W2Mo2Te5SSe2 (Pm)

W2Mo2Te5SSe2 was derived from WMoS3Se (R3m; itself made from MoS2 by substitution) by replacing 83.3% of the S by Te in an ordered pattern.

Method
r2SCAN+rVV10: meta-GGA DFT (our DFT code), gave the structure
HSE06: hybrid DFT (our DFT code), at the r2SCAN+rVV10 geometry
rVV10: plane-wave DFT (our DFT code), relaxed for itself

Computing times, on virtual CPUs of a shared AMD EPYC server
Method | k-points | One run
r2SCAN+rVV10 (our DFT code) | 8×5×2 | 72 s on 2 CPUs
rVV10 (our DFT code) | 8×5×2 | 1.7 min on 1 CPU
GLLB-SC (GPAW) | 8×5×2 | not given
HSE06 (our DFT code) | 5×3×1 | 82 s on 1 CPU
DD-r2SCANH (our DFT code) | 5×3×1 | 52 s on 2 CPUs
PBEsol+DMFT (w2dynamics) | 10×6×2 | not given
One run is the wall time to compute the 12-atom cell from scratch, at fixed geometry with those k-points, plus any analysis of its bands, orbitals and charges, which differs between methods. One run of DD-r2SCANH (our DFT code) leaves out the run for its permittivity. DMFT's k-points and times are for primitive cells, which can have fewer atoms, and one run covers its bands and all the iterations of its loop.

Spin-orbit coupling is left out of the properties listed below, though the crystal holds Te and W. The formation energy's elemental references include the S8 molecule.

Structure
The crystal is monoclinic (Pm). Its primitive cell in POSCAR format:
W2Mo2Te5SSe2
1.0
3.4345 0 0
0 -5.9408 -0.003
0 1.9752 -13.8394
Te S Se Mo W
5 1 2 2 2
Direct
0 0.7106 0.1369
0.5 0.2111 0.1287
0.5 0.1246 0.8673
0 0.2082 0.6226
0.5 0.706 0.6234
0 0.6307 0.8936
0 0.1245 0.3739
0.5 0.6245 0.3738
0.5 0.9957 0.4895
0 0.4967 0.489
0 0.9879 0.9985
0.5 0.5115 0.9989

Stability
At 0 K, r2SCAN+rVV10 finds no imaginary vibration at the zone centre. Its r2SCAN+rVV10 energy of mixing from WMoS3Se and WMoTe3Se in the R3m structure is +4 meV/atom.

Properties
Band gap (eV): r2SCAN+rVV10 gives 0.84, HSE06 gives 1.18, rVV10 gives 0.66
Formation energy (eV/atom): r2SCAN+rVV10 gives −0.389, rVV10 gives −0.267
Volume per atom (Å³): r2SCAN+rVV10 gives 23.53, rVV10 gives 24.30
Bulk modulus (GPa): rVV10 gives 44

In r2SCAN+rVV10 the gap is indirect; the valence edge is mainly W d and Mo d; the conduction edge is mainly Mo d. Dynamical mean-field theory (PBEsol+DMFT in w2dynamics; U = 3.2 eV and J = 0.53 eV on Mo d; a static U of 3 eV on S p and 3 eV on Se p and 2 eV on Te p) describes the paramagnet at 600 K. Such results depend on U and J, and a gap is typically 0.6 eV off. The paramagnet is an insulator, whose states are 18% Mo d just below the gap and 62% just above. It has a gap of about 0.7 eV and no large unscreened d moment.